Relaxed structures: HfW2

In HfW2, every W atom was replaced by Ni or Mo. Each began in the structure of HfW2, and the atoms and the lattice relaxed within its symmetry.

HfW2 (Fd-3m), relaxed in PBE (our DFT code):
{"group": "Fd-3m", "origin": 2, "cell": {"a": 7.619}, "sites": [["Hf", "8b", 0.125, 0.125, 0.625], ["W", "16c", 0, 0, 0]]}

HfW2 (Fd-3m), relaxed in PBEsol (VASP):
{"group": "Fd-3m", "origin": 2, "cell": {"a": 7.521}, "sites": [["Hf", "8b", 0.125, 0.125, 0.625], ["W", "16c", 0, 0, 0]]}

HfNi2 (Fd-3m), relaxed in PBE (our DFT code):
{"group": "Fd-3m", "origin": 2, "cell": {"a": 6.932}, "sites": [["Hf", "8b", 0.125, 0.125, 0.625], ["Ni", "16c", 0, 0, 0]]}

HfMo2 (Fd-3m), relaxed in PBE (our DFT code):
{"group": "Fd-3m", "origin": 2, "cell": {"a": 7.571}, "sites": [["Hf", "8b", 0.125, 0.125, 0.625], ["Mo", "16c", 0, 0, 0]]}

HfNi2 (Fd-3m), held on the lattice of HfW2, spin-polarized, relaxed in PBE (our DFT code):
{"group": "Fd-3m", "origin": 2, "cell": {"a": 7.619}, "sites": [["Hf", "8b", 0.125, 0.125, 0.625], ["Ni", "16c", 0, 0, 0]]}

HfNi2 (Fd-3m), held on the lattice of HfW2, spin-polarized, relaxed in PBEsol (VASP):
{"group": "Fd-3m", "origin": 2, "cell": {"a": 7.521}, "sites": [["Hf", "8b", 0.125, 0.125, 0.625], ["Ni", "16c", 0, 0, 0]]}
